Relaxed structures from a DFT study of Si on O's site in PbTiO3 (P4mm)

They can include metastable forms and reference structures, such as a clean host or a free molecule. Learned potentials proposed many of the starting structures, and made any amorphous part.

A periodic cell (O35Pb12SiTi12, charge -2), relaxed in r2SCAN:
60
Lattice="7.6846 -3.8423 4.4826 3.8423 7.6846 -4.4826 -3.8423 7.6846 4.4826" pbc="T T T"
O 3.835 5.773 -2.84
Ti 5.776 5.79 -2.434
O 1.878 5.785 -0.676
O 5.752 5.924 -0.661
O 1.945 1.966 -0.607
O 2.057 9.566 -0.639
Pb 3.884 3.951 0.02
Pb 3.848 7.703 0.033
Pb 7.64 7.694 0.023
Pb 3.845 11.477 0.046
Pb 7.686 3.871 0.085
Pb 0.017 7.682 0.149
Pb 0.005 11.514 0.112
O 1.895 3.901 1.445
O 1.913 -0.03 1.454
O -0.045 1.919 1.46
O 3.861 1.942 1.473
O 5.752 -0.001 1.643
O 7.666 1.916 1.635
O 9.604 3.846 1.617
O 5.762 3.864 1.643
O -0.008 5.749 1.645
Ti 1.897 1.923 1.695
O 0.009 9.607 1.675
O 3.853 5.703 1.782
O 7.686 5.713 1.766
O 1.858 7.675 1.792
O 1.874 11.523 1.794
O 5.766 7.635 1.919
O 3.799 9.579 1.915
Ti 5.719 1.936 2.021
Ti 9.591 1.931 2.046
Ti 1.933 5.74 2.11
Ti 9.619 5.78 2.073
Ti 5.786 5.766 2.241
Ti 1.927 9.611 2.226
Ti 5.747 9.581 2.205
O 5.645 1.936 3.796
O 1.885 5.604 3.874
O 5.739 -1.887 3.955
Si 1.912 1.911 4.011
O -1.875 5.729 3.986
O 5.822 5.733 4.005
O 1.906 9.614 3.99
O 5.752 9.587 4.032
Pb 7.61 0.086 4.488
Pb 3.817 3.789 4.534
Pb 0.06 7.607 4.504
Pb 7.609 11.468 4.45
Pb 3.864 7.671 4.587
O 5.773 7.68 6.132
O 5.811 0.012 6.232
O 0.013 5.813 6.216
O 3.841 5.805 6.243
O 5.819 3.828 6.265
O 3.882 1.922 6.401
O 1.913 3.866 6.41
Ti 5.758 5.743 6.599
Ti 5.753 1.906 6.705
Ti 1.918 5.747 6.674

A periodic cell (O35Pb12SiTi12, atomic moments summing to 1.2 μB), relaxed in r2SCAN:
60
Lattice="7.6846 -3.8423 4.4826 3.8423 7.6846 -4.4826 -3.8423 7.6846 4.4826" pbc="T T T"
O 3.846 5.765 -2.861
Ti 5.756 5.809 -2.419
O 1.966 5.845 -0.659
O 5.752 5.892 -0.651
O 1.943 1.961 -0.597
O 2.048 9.573 -0.633
Pb 3.913 3.966 0
Pb 7.668 3.854 0.088
Pb 7.689 7.636 0.139
Pb 0.007 7.675 0.119
Pb 3.776 7.653 0.13
Pb 0.003 11.514 0.104
Pb 3.799 11.522 0.146
O 1.918 -0.017 1.478
O -0.033 1.938 1.471
O 3.852 1.93 1.499
O 1.914 3.885 1.477
O 5.754 -0.003 1.647
Ti 1.907 1.923 1.556
O 9.609 3.859 1.617
O 7.669 1.921 1.68
O 5.753 3.864 1.651
O 3.852 5.745 1.714
O -0.005 5.753 1.652
O 7.681 5.751 1.737
O 1.895 7.67 1.742
O 0.006 9.594 1.676
O 1.907 11.521 1.737
O 5.765 7.643 1.928
O 3.81 9.582 1.886
Ti 5.71 1.937 2.057
Ti 9.592 1.939 2.057
Ti 1.919 5.716 2.118
Ti 9.638 5.761 2.086
Ti 5.769 5.753 2.233
Ti 1.925 9.604 2.209
Ti 5.745 9.575 2.233
O 5.657 1.929 3.828
O 5.692 -1.824 3.944
O 1.9 5.631 3.881
Si 1.916 1.913 3.96
O -1.834 5.681 3.967
O 5.752 5.675 4
O 1.912 9.611 3.969
O 5.75 9.598 4.051
Pb 7.586 0.107 4.471
Pb 0.1 7.594 4.486
Pb 7.581 11.44 4.453
Pb 3.877 3.846 4.65
Pb 3.854 7.683 4.59
O 5.774 0.015 6.166
O 5.783 3.829 6.226
O 0.007 5.778 6.162
O 3.84 5.766 6.214
O 5.768 7.68 6.16
O 3.87 1.927 6.397
O 1.911 3.862 6.404
Ti 5.775 5.766 6.6
Ti 5.763 1.902 6.688
Ti 1.908 5.76 6.664

A periodic cell (O35Pb12SiTi12, charge +2), relaxed in r2SCAN:
60
Lattice="7.6846 -3.8423 4.4826 3.8423 7.6846 -4.4826 -3.8423 7.6846 4.4826" pbc="T T T"
O 3.81 5.733 -2.822
Ti 5.741 5.682 -2.406
O 5.743 5.745 -0.638
O 1.895 9.576 -0.629
O 2.106 2.1 -0.515
O 1.966 5.747 -0.528
Pb 3.913 3.931 0.045
Pb 7.596 3.831 0.105
Pb 0.016 7.698 0.141
Pb 3.808 7.665 0.074
Pb 7.642 7.66 0.107
Pb 0.002 11.454 0.067
Pb 3.812 11.499 0.094
Ti 1.591 1.61 1.276
O 1.89 -0.157 1.507
O -0.173 1.892 1.536
O 5.687 0.023 1.743
O 9.543 3.803 1.66
O 5.739 3.851 1.743
O 0.034 5.691 1.715
O 3.84 5.787 1.686
O 7.617 5.774 1.661
O 1.922 7.675 1.698
O 5.761 7.717 1.661
O 0.033 9.631 1.691
O 3.861 9.601 1.662
O 1.942 11.48 1.665
O 7.655 1.881 1.779
O 3.773 1.979 1.894
O 2.019 3.765 1.914
Ti 9.505 5.736 2.091
Ti 5.758 1.94 2.202
Ti 9.591 1.901 2.186
Ti 1.931 5.761 2.168
Ti 5.731 5.785 2.174
Ti 1.929 9.582 2.165
Ti 5.742 9.598 2.176
Ti -1.873 9.659 2.196
Si 2.638 2.596 3.049
O 5.605 -1.898 3.948
O -1.863 5.618 3.938
O 1.94 5.82 3.937
O 5.799 5.829 3.934
O 1.909 9.601 3.93
O 5.697 9.573 3.947
O 5.801 1.941 3.977
Pb 7.411 11.265 4.41
Pb 7.48 0.132 4.48
Pb 0.133 7.516 4.494
Pb 3.842 7.702 4.654
Pb 3.998 4.009 4.852
O 5.702 0 6.121
O -0.001 5.715 6.114
O 5.78 7.697 6.191
O 3.851 1.976 6.292
O 1.956 3.854 6.264
O 5.872 3.869 6.399
O 3.863 5.859 6.423
Ti 5.77 1.893 6.673
Ti 1.877 5.77 6.68

A periodic cell (O35Pb12SiTi12, charge +4), relaxed in r2SCAN:
60
Lattice="7.6846 -3.8423 4.4826 3.8423 7.6846 -4.4826 -3.8423 7.6846 4.4826" pbc="T T T"
O 3.848 5.744 -2.789
Ti 5.762 5.822 -2.385
O 1.978 5.844 -0.559
O 5.775 5.808 -0.611
O 1.861 1.946 -0.452
O 1.922 9.554 -0.513
Pb 3.874 4.056 -0.059
Pb 7.742 3.952 0.018
Pb -0.01 7.718 0.157
Pb 3.781 7.696 0.151
Pb 0.038 11.475 0.16
Pb 3.813 11.485 0.154
Pb 7.572 7.441 0.321
Ti 1.704 1.942 1.429
O 3.807 1.946 1.531
O 1.884 0.04 1.646
O 5.729 -0.011 1.561
O -0.096 1.971 1.646
O 1.858 3.844 1.589
O 5.745 3.864 1.592
Ti 5.915 1.937 1.659
O 7.719 1.903 1.739
O 9.603 3.851 1.685
O -0.088 5.776 1.686
O 3.811 5.751 1.697
O 1.901 7.689 1.738
O 1.926 11.495 1.747
O 7.639 5.712 1.8
O 5.737 7.655 1.826
O -0.009 9.573 1.811
O 3.845 9.586 1.786
Ti 1.872 5.718 2.11
Ti 9.648 1.944 2.156
Ti 5.686 5.708 2.23
Ti 9.563 5.74 2.214
Ti 1.954 9.605 2.252
Ti 5.755 9.582 2.281
Si 3.698 1.914 3.185
O 5.328 1.898 3.539
O 5.634 -1.815 3.931
O 1.872 5.692 3.876
O -1.932 5.707 3.994
O 5.676 5.682 4.006
O 5.769 9.598 4.043
O 1.977 9.61 4.058
Pb 0.062 7.499 4.411
Pb 7.434 0.17 4.498
Pb 3.953 7.6 4.534
Pb 7.544 11.383 4.496
Pb 3.789 4.071 4.825
O -0.02 5.756 6.118
O 5.684 0.004 6.215
O 5.766 7.666 6.239
O 3.79 1.931 6.258
O 1.892 3.848 6.291
O 5.695 3.867 6.285
O 3.819 5.817 6.269
Ti 1.861 5.818 6.649
Ti 5.696 1.91 6.716
Ti 5.789 5.79 6.689

A periodic cell (O35Pb12SiTi12, charge -1, atomic moments summing to 0.6 μB), relaxed in r2SCAN:
60
Lattice="7.6846 -3.8423 4.4826 3.8423 7.6846 -4.4826 -3.8423 7.6846 4.4826" pbc="T T T"
O 3.838 5.769 -2.852
Ti 5.763 5.792 -2.426
O 1.903 5.798 -0.675
O 5.756 5.891 -0.66
O 2.058 9.577 -0.653
O 1.94 1.969 -0.604
Pb 3.887 3.957 0.008
Pb 7.672 3.861 0.07
Pb 0.009 7.678 0.133
Pb 3.787 7.701 0.066
Pb 7.698 7.68 0.083
Pb -0.01 11.511 0.098
Pb 3.79 11.486 0.111
O -0.057 1.931 1.427
O 1.916 -0.015 1.488
O 3.863 1.934 1.453
O 1.899 3.881 1.484
O 5.749 -0.009 1.632
Ti 1.892 1.913 1.62
O 7.664 1.913 1.642
O 9.604 3.849 1.611
O 5.76 3.864 1.637
O -0.006 5.747 1.642
O 3.847 5.719 1.748
O 7.686 5.736 1.725
O 0.005 9.604 1.673
O 1.899 11.518 1.749
O 1.871 7.674 1.758
O 5.767 7.649 1.882
O 3.796 9.577 1.908
Ti 5.708 1.934 2.012
Ti 9.581 1.929 2.044
Ti 1.927 5.726 2.117
Ti 9.625 5.768 2.058
Ti 5.777 5.764 2.206
Ti 1.917 9.602 2.221
Ti 5.744 9.575 2.205
O 5.634 1.929 3.792
O 5.702 -1.861 3.925
O 1.888 5.629 3.879
Si 1.912 1.913 3.984
O -1.844 5.696 3.977
O 5.805 5.722 3.971
O 1.906 9.612 3.98
O 5.761 9.587 4.028
Pb 7.585 11.446 4.439
Pb 7.602 0.092 4.464
Pb 0.081 7.597 4.489
Pb 3.876 3.787 4.569
Pb 3.857 7.665 4.578
O 5.769 7.676 6.134
O 5.781 0.016 6.173
O 5.809 3.827 6.239
O 0.005 5.788 6.176
O 3.841 5.786 6.228
O 3.888 1.93 6.402
O 1.91 3.852 6.373
Ti 1.912 5.745 6.644
Ti 5.76 5.752 6.599
Ti 5.765 1.903 6.698

A periodic cell (O35Pb12SiTi12, charge +1, atomic moments summing to 0.6 μB), relaxed in r2SCAN:
60
Lattice="7.6846 -3.8423 4.4826 3.8423 7.6846 -4.4826 -3.8423 7.6846 4.4826" pbc="T T T"
O 3.855 5.76 -2.862
Ti 5.753 5.814 -2.419
O 1.971 5.841 -0.652
O 5.768 5.853 -0.655
O 1.948 1.964 -0.583
O 2.056 9.59 -0.648
Pb 3.929 3.977 0
Pb 7.65 3.854 0.081
Pb 3.747 7.636 0.139
Pb 0.006 7.674 0.114
Pb 0.008 11.505 0.092
Pb 7.7 7.635 0.218
Pb 3.789 11.526 0.221
O 1.93 -0.011 1.517
O -0.036 1.948 1.46
Ti 1.915 1.923 1.502
O 3.852 1.928 1.503
O 1.918 3.865 1.536
O 5.745 -0.004 1.64
O 9.606 3.863 1.62
O -0.002 5.745 1.647
O 7.666 1.917 1.696
O 5.757 3.868 1.665
O 3.849 5.748 1.716
O 7.677 5.79 1.697
O 1.896 7.669 1.734
O 0.006 9.6 1.679
O 1.945 11.514 1.673
O 5.758 7.656 1.917
O 3.812 9.58 1.883
Ti 5.707 1.937 2.062
Ti 9.585 1.931 2.064
Ti 1.916 5.705 2.131
Ti 9.649 5.753 2.072
Ti 5.755 5.757 2.229
Ti 1.922 9.592 2.203
Ti 5.746 9.581 2.253
O 5.649 1.919 3.835
O 5.626 -1.768 3.932
Si 1.915 1.915 3.934
O 1.894 5.655 3.891
O -1.785 5.625 3.959
O 5.748 5.679 3.998
O 1.907 9.621 3.96
O 5.75 9.6 4.066
Pb 7.572 0.118 4.449
Pb 0.12 7.589 4.472
Pb 7.566 11.42 4.459
Pb 3.851 7.685 4.591
Pb 3.903 3.864 4.674
O 5.737 0.02 6.098
O 0.008 5.739 6.107
O 5.786 3.826 6.232
O 3.839 5.769 6.236
O 5.77 7.677 6.17
O 3.873 1.927 6.412
O 1.913 3.86 6.41
Ti 5.78 5.775 6.606
Ti 5.779 1.901 6.685
Ti 1.904 5.775 6.654

A periodic cell (O35Pb12SiTi12, charge +1, atomic moments summing to 1.8 μB), relaxed in r2SCAN:
60
Lattice="7.6846 -3.8423 4.4826 3.8423 7.6846 -4.4826 -3.8423 7.6846 4.4826" pbc="T T T"
O 3.841 5.762 -2.832
Ti 5.758 5.809 -2.409
O 1.935 1.935 -0.565
O 1.955 5.833 -0.619
O 5.757 5.865 -0.639
O 2.029 9.587 -0.616
Pb 3.961 3.989 -0.002
Pb 7.66 3.859 0.116
Pb 3.763 7.638 0.116
Pb 7.703 7.608 0.13
Pb 0.007 7.682 0.116
Pb 0.02 11.503 0.12
Pb 3.78 11.543 0.123
Ti 1.922 1.931 1.397
O 1.919 -0.004 1.509
O -0.015 1.937 1.508
O 3.846 1.926 1.518
O 1.92 3.866 1.505
O 5.752 -0.013 1.662
O 7.668 1.918 1.702
O 5.752 3.868 1.672
O 9.611 3.854 1.653
O -0.014 5.757 1.662
O 3.854 5.751 1.71
O 7.682 5.757 1.743
O 1.902 7.671 1.731
O -0.001 9.595 1.695
O 1.91 11.523 1.726
O 3.836 9.588 1.827
O 5.764 7.673 1.867
Ti 5.717 1.932 2.072
Ti 9.59 1.933 2.098
Ti 1.913 5.717 2.111
Ti 9.637 5.763 2.104
Ti 5.77 5.775 2.231
Ti 1.938 9.601 2.192
Ti 5.745 9.582 2.288
O 5.673 1.922 3.842
O 5.705 -1.861 3.938
Si 1.918 1.909 3.906
O 1.905 5.657 3.876
O -1.869 5.697 3.95
O 5.754 5.711 3.999
O 1.932 9.608 3.95
O 5.745 9.595 4.065
Pb 7.549 0.134 4.475
Pb 0.13 7.563 4.48
Pb 7.574 11.431 4.486
Pb 3.883 3.869 4.625
Pb 3.835 7.68 4.611
O 5.767 0.017 6.166
O 5.77 3.841 6.212
O 0.008 5.77 6.16
O 3.845 5.759 6.213
O 5.764 7.672 6.19
O 3.837 1.93 6.34
O 1.917 3.836 6.344
Ti 5.778 5.769 6.591
Ti 5.74 1.913 6.672
Ti 1.909 5.742 6.659

A periodic cell (O35Pb12SiTi12, charge +3, atomic moments summing to 0.8 μB), relaxed in r2SCAN:
60
Lattice="7.6846 -3.8423 4.4826 3.8423 7.6846 -4.4826 -3.8423 7.6846 4.4826" pbc="T T T"
O 3.815 5.733 -2.833
Ti 5.738 5.689 -2.405
O 5.731 5.728 -0.637
O 1.901 9.584 -0.624
O 2.067 2.065 -0.514
O 1.983 5.763 -0.526
Pb 3.938 3.951 0.02
Pb 7.602 3.843 0.105
Pb 7.63 7.646 0.108
Pb 0.021 7.699 0.116
Pb 3.817 7.673 0.078
Pb 0.012 11.462 0.057
Pb 3.803 11.489 0.083
Ti 1.602 1.619 1.269
O 1.895 -0.127 1.54
O -0.143 1.907 1.552
O 5.698 0.02 1.726
O 9.557 3.81 1.662
O 5.733 3.85 1.737
O 0.031 5.706 1.702
O 3.838 5.788 1.678
O 7.616 5.77 1.687
O 1.925 7.688 1.7
O 5.758 7.704 1.694
O 0.023 9.622 1.699
O 3.856 9.608 1.678
O 1.93 11.487 1.661
O 7.667 1.886 1.784
O 3.767 1.992 1.923
O 2.027 3.773 1.939
Ti 9.511 5.734 2.1
Ti 5.787 1.937 2.186
Ti 9.604 1.912 2.187
Ti 1.929 5.794 2.155
Ti 5.722 5.772 2.197
Ti 1.934 9.596 2.171
Ti 5.734 9.587 2.177
Ti -1.853 9.679 2.177
Si 2.697 2.672 3.045
O 5.621 -1.895 3.94
O -1.871 5.635 3.925
O 1.922 5.836 3.922
O 1.908 9.608 3.937
O 5.8 1.924 3.958
O 5.755 5.778 3.969
O 5.716 9.587 3.951
Pb 7.4 11.263 4.403
Pb 7.478 0.143 4.466
Pb 0.141 7.512 4.474
Pb 3.841 7.71 4.632
Pb 4.005 4.022 4.899
O 5.704 -0.002 6.12
O -0.006 5.716 6.114
O 5.776 7.694 6.204
O 3.845 1.97 6.27
O 1.956 3.85 6.252
O 5.824 3.871 6.315
O 3.862 5.82 6.336
Ti 5.77 1.876 6.658
Ti 1.861 5.769 6.67

A periodic cell (O35Pb12SiTi12, charge +6), relaxed in r2SCAN:
60
Lattice="7.6846 -3.8423 4.4826 3.8423 7.6846 -4.4826 -3.8423 7.6846 4.4826" pbc="T T T"
O 3.782 5.728 -2.684
Ti 5.776 5.736 -2.289
Ti 1.898 5.734 -2.163
O 1.855 9.656 -0.644
O 5.745 5.716 -0.526
O 1.917 1.927 -0.342
O 1.906 5.71 -0.334
Pb 4.046 3.842 -0.042
Pb 7.714 7.619 0.035
Pb 3.893 7.681 -0.007
Pb 0.05 7.906 -0.024
Pb 3.209 11.409 -0.024
Pb 7.733 3.76 0.094
Ti 1.911 1.765 1.564
O 3.851 1.848 1.599
O -0.019 1.92 1.63
O 3.813 5.686 1.586
O 7.671 5.756 1.6
O 5.731 7.705 1.61
O 3.821 9.637 1.624
O 5.798 -0.082 1.701
O 7.719 1.854 1.742
O 5.763 3.806 1.667
O 0.053 5.602 1.705
Ti 1.904 5.94 1.728
O 1.925 7.719 1.654
O 1.849 11.503 1.735
O 1.884 -0.026 1.818
O 9.577 3.786 1.783
O -0.017 9.575 1.794
Ti 5.761 1.905 2.042
Ti 5.777 5.741 2.016
Ti 9.598 5.723 2.03
Ti 5.755 9.546 2.07
Ti 1.923 9.614 2.222
Ti -1.937 9.596 2.302
O 1.945 3.334 2.733
O 5.767 1.937 3.847
O 5.816 5.707 3.809
O 1.959 5.761 3.758
O 5.767 9.634 3.82
O 5.741 -1.996 3.911
O -1.984 5.66 3.906
O 1.976 9.545 3.978
Si 1.934 4.199 4.053
Pb 7.46 0.044 4.429
Pb 4.473 3.777 4.5
Pb 0.107 7.517 4.524
Pb 3.897 7.643 4.625
Pb 7.505 7.676 4.638
Pb 7.551 11.326 4.56
O 1.915 3.819 5.624
O 5.715 -0.014 6.09
O 3.831 1.966 6.118
O 5.871 3.81 6.201
O -0.01 5.714 6.212
O 3.892 5.655 6.29
O 5.745 7.632 6.343
Ti 5.74 1.857 6.614
Ti 1.927 5.777 6.638

A periodic cell (O35Pb12SiTi12, charge +5, atomic moments summing to 0.7 μB), relaxed in r2SCAN:
60
Lattice="7.6846 -3.8423 4.4826 3.8423 7.6846 -4.4826 -3.8423 7.6846 4.4826" pbc="T T T"
O 3.852 5.75 -2.797
Ti 5.759 5.835 -2.394
O 1.977 5.83 -0.581
O 5.817 5.831 -0.616
O 1.899 1.952 -0.467
O 1.922 9.569 -0.548
Pb 3.861 4.079 -0.06
Pb 7.755 3.973 -0.035
Pb -0.015 7.7 0.143
Pb 3.736 7.689 0.15
Pb 0.051 11.475 0.139
Pb 3.779 11.486 0.152
Pb 7.531 7.429 0.358
Ti 1.718 1.951 1.379
O 5.726 -0.002 1.552
Ti 5.957 1.934 1.588
O -0.083 1.985 1.633
O 1.895 3.826 1.638
O 5.742 3.847 1.582
O 1.884 0.062 1.67
O 3.767 1.935 1.738
O 7.733 1.898 1.699
O 9.595 3.86 1.672
O 7.627 5.73 1.742
O -0.08 5.763 1.695
O 3.812 5.758 1.675
O 1.9 7.688 1.739
O 1.913 11.491 1.742
O 5.744 7.657 1.817
O -0.018 9.564 1.8
O 3.835 9.585 1.803
Ti 9.656 1.945 2.134
Ti 1.87 5.706 2.114
Ti 5.664 5.681 2.21
Ti 9.574 5.741 2.179
Ti 1.943 9.599 2.236
Ti 5.745 9.581 2.3
Si 3.94 1.912 3.343
O 5.539 1.901 3.589
O 5.576 -1.768 3.903
O 1.91 5.684 3.887
O 5.636 5.641 3.985
O -1.935 5.713 3.992
O 1.927 9.607 4.059
O 5.767 9.598 4.057
Pb 0.054 7.486 4.399
Pb 7.41 0.169 4.467
Pb 3.966 7.57 4.485
Pb 7.547 11.376 4.482
Pb 3.752 4.077 4.875
O -0.031 5.757 6.086
O 5.655 0.016 6.167
O 3.808 5.792 6.232
O 5.76 7.652 6.229
O 3.779 1.937 6.285
O 1.888 3.848 6.279
O 5.678 3.854 6.252
Ti 1.827 5.839 6.623
Ti 5.696 1.91 6.713
Ti 5.803 5.792 6.656

A periodic cell (O35Pb12SiTi12, charge -2), relaxed in r2SCAN:
60
Lattice="7.6846 -3.8423 4.4826 3.8423 7.6846 -4.4826 -3.8423 7.6846 4.4826" pbc="T T T"
O 3.852 5.603 -2.705
Ti 5.702 5.439 -2.073
O 1.98 1.973 -0.708
O 1.936 5.738 -0.606
O 1.938 9.607 -0.618
O 5.713 5.545 -0.287
Pb 3.91 7.71 0.012
Pb 7.638 7.678 0.029
Pb 3.786 3.812 0.136
Pb 7.754 3.8 0.146
Pb 3.8 11.572 0.14
Pb 0.226 -0.029 0.17
O 1.861 3.971 1.582
O 0.016 5.833 1.58
O 1.973 7.693 1.596
O 5.751 7.68 1.589
O -0.001 9.579 1.577
O 1.869 11.395 1.561
O 5.605 0.002 1.682
O 7.697 1.852 1.676
O 9.682 3.814 1.722
O 3.837 5.721 1.734
O 7.737 5.782 1.676
O 3.833 9.629 1.72
O 0.021 2.03 1.773
O 5.921 3.837 1.788
Si 2.336 -0.018 1.856
O 3.863 2.257 1.938
O 3.856 13.092 1.995
Ti 9.628 1.907 2.122
Ti 5.771 5.74 2.063
Ti 1.912 5.817 2.103
Ti 9.634 5.781 2.102
Ti 1.923 9.565 2.113
Ti 5.779 9.63 2.087
Ti 5.707 1.919 2.177
Ti 1.853 2.213 2.383
O -1.841 5.75 3.775
O 5.798 5.837 3.846
O 5.816 1.87 3.944
O 1.842 5.734 3.879
O 5.755 9.511 3.854
O 1.898 9.674 3.889
O 5.841 -1.858 3.961
O 1.854 2.112 4.167
Pb 0.068 7.699 4.206
Pb 7.654 0.009 4.512
Pb 7.678 3.862 4.489
Pb 7.654 7.668 4.482
Pb 3.815 3.893 4.605
Pb 3.842 7.708 4.571
O 5.826 0.014 6.14
O 3.864 1.891 6.14
O 5.747 3.865 6.072
O 3.821 5.829 6.121
O 5.762 7.677 6.062
O 2.038 3.846 6.23
Ti 5.77 1.908 6.502
Ti 5.755 5.781 6.506
Ti 1.869 5.765 6.686

A periodic cell (O35Pb12SiTi12), relaxed in r2SCAN:
60
Lattice="7.6846 -3.8423 4.4826 3.8423 7.6846 -4.4826 -3.8423 7.6846 4.4826" pbc="T T T"
O 3.813 5.44 -2.765
Si 5.083 7.969 -2.698
Ti 5.686 5.595 -2.229
O 1.971 2.092 -0.726
O 1.953 5.764 -0.651
O 2.005 9.517 -0.666
O 5.729 5.552 -0.441
Pb 0.105 3.836 0.029
Pb 7.653 3.808 0.072
Pb 3.845 3.869 0.105
Pb 3.841 7.621 0.076
Pb 7.719 7.634 0.112
Pb 0.037 7.675 0.08
Pb 3.779 11.586 0.112
O 7.709 1.934 1.644
O 9.759 3.787 1.551
O 5.81 7.636 1.637
O 0.016 9.64 1.618
O 1.969 11.452 1.637
O 5.764 0.05 1.736
O 5.839 3.838 1.744
O 1.842 3.971 1.688
O 7.759 5.721 1.683
O 0.033 5.808 1.657
O 1.899 7.695 1.746
O 3.829 9.563 1.75
O 0.238 1.715 1.788
O 3.835 5.738 1.798
O 3.915 2.057 1.911
Ti 5.716 9.567 1.98
Ti 9.657 1.902 2.061
Ti 5.758 5.722 2.136
Ti 9.654 5.689 2.065
Ti 5.838 1.918 2.207
Ti 1.902 9.586 2.178
Ti 1.897 5.838 2.252
Ti 2.169 2.293 2.52
O -1.875 5.686 3.806
O 5.866 9.578 3.788
O 5.824 -1.909 3.858
O 5.799 5.758 3.901
O 1.894 9.703 3.932
O 5.892 1.903 3.976
O 1.864 5.758 4.012
O 1.968 2.071 4.289
Pb 7.671 7.651 4.459
Pb 3.9 3.909 4.648
Pb 3.77 7.717 4.551
Pb -0.344 7.81 4.572
O 5.671 7.678 6.004
O 5.92 -0.091 6.134
O 3.803 5.769 6.129
O 3.907 1.89 6.157
O 1.879 3.892 6.24
O 5.773 3.854 6.184
O -0.131 5.882 6.242
Ti 5.825 1.871 6.526
Ti 5.784 5.824 6.496
Ti 1.861 5.831 6.566
Pb 3.619 3.711 8.453

A periodic cell (O35Pb12SiTi12, charge +2), relaxed in r2SCAN:
60
Lattice="7.6846 -3.8423 4.4826 3.8423 7.6846 -4.4826 -3.8423 7.6846 4.4826" pbc="T T T"
O 3.792 5.685 -2.932
Ti 5.691 5.686 -2.54
O 5.647 5.83 -0.78
O 1.958 9.56 -0.666
O 1.981 5.824 -0.589
O 1.784 1.674 -0.429
Pb 3.823 7.648 -0.003
Pb 7.628 3.823 0.075
Pb 0.011 3.926 0.084
Pb 3.911 3.93 0.107
Pb 7.712 7.633 0.086
Pb -0.002 7.672 0.102
Pb 3.785 11.516 0.098
Si 1.401 0.807 1.017
O 9.653 3.813 1.574
O 1.931 11.495 1.643
O 5.767 0.031 1.743
O 7.723 1.936 1.679
O 5.831 3.874 1.654
O 1.917 4.006 1.655
O 0.028 5.822 1.711
O 3.87 5.765 1.707
O 7.717 5.766 1.689
O 5.783 7.603 1.655
O 1.927 7.714 1.693
O 3.797 9.586 1.669
O 0.244 1.809 1.776
O -0.024 9.59 1.784
Ti 5.674 9.485 1.933
O 3.945 2.09 1.951
Ti 9.622 1.897 2.137
Ti 9.621 5.705 2.063
Ti 5.829 1.932 2.21
Ti 5.768 5.739 2.187
Ti 1.946 5.859 2.174
Ti 1.897 9.587 2.167
Ti 2.195 2.388 2.56
O 5.697 9.438 3.775
O 5.788 -1.923 3.924
O -1.883 5.659 3.926
O 1.93 9.591 3.93
O 5.904 1.931 3.976
O 5.774 5.751 3.957
O 1.89 5.871 3.954
Pb 7.219 11.125 4.064
O 1.955 1.862 4.289
Pb 0.255 7.614 4.534
Pb 7.615 7.557 4.531
Pb 3.911 7.692 4.609
Pb 3.899 3.857 4.722
O 5.899 -0.052 6.15
O -0.045 5.859 6.149
O 3.895 1.888 6.229
O 5.76 3.841 6.211
O 1.897 3.86 6.24
O 3.847 5.74 6.236
O 5.741 7.63 6.278
Ti 5.8 1.859 6.644
Ti 1.897 5.765 6.645
Ti 5.74 5.703 6.704

A periodic cell (O35Pb12SiTi12, charge +4), relaxed in r2SCAN:
60
Lattice="7.6846 -3.8423 4.4826 3.8423 7.6846 -4.4826 -3.8423 7.6846 4.4826" pbc="T T T"
O 3.886 5.951 -2.69
O 2.258 7.687 -2.633
Si 3.957 7.691 -2.629
Ti 5.854 5.648 -2.323
O 1.95 1.924 -0.603
O 5.855 5.7 -0.564
O 1.898 5.662 -0.538
O 1.888 9.686 -0.527
Pb 7.675 3.817 0.018
Pb 0.009 3.852 0.039
Pb 0.007 11.521 -0.001
Pb 3.862 3.857 0.084
Pb 0.029 7.674 0.092
Pb 7.719 7.673 0.057
Pb 3.877 11.501 0.061
Pb 3.865 7.639 0.285
O 5.867 0.042 1.624
O 7.736 2.016 1.721
O 5.704 3.804 1.705
O 7.732 5.63 1.724
O 0.039 5.746 1.712
O 3.852 5.758 1.725
O 5.812 7.648 1.688
O 1.936 7.679 1.733
O 0.042 9.613 1.679
O 3.853 9.597 1.666
O 1.936 11.545 1.713
O 0.04 1.742 1.8
O 3.809 1.747 1.752
O 1.919 3.826 1.79
Ti 1.929 9.597 2.135
Ti 5.774 9.584 2.074
Ti 9.552 1.844 2.192
Ti 5.786 1.916 2.15
Ti 2.018 2.033 2.229
Ti 5.795 5.71 2.153
Ti 1.926 5.777 2.194
Ti 9.543 5.836 2.205
O 5.796 -1.904 3.824
O 5.824 9.654 3.837
O 5.817 1.872 3.912
O -1.913 5.793 3.901
O 5.827 5.757 3.912
O 1.945 9.615 3.901
O 1.995 1.931 3.987
O 1.93 5.815 3.96
Pb 0.089 7.731 4.441
Pb 3.906 3.861 4.518
Pb 3.875 7.694 4.525
O 5.799 -0.024 6.201
O 3.881 1.98 6.215
O 5.78 3.847 6.228
O 1.928 3.882 6.183
O 3.889 5.736 6.21
O -0.037 5.956 6.168
O 5.833 7.716 6.157
Ti 1.913 5.844 6.541
Ti 5.843 1.899 6.623
Ti 5.85 5.802 6.598
Pb 3.839 3.88 8.022
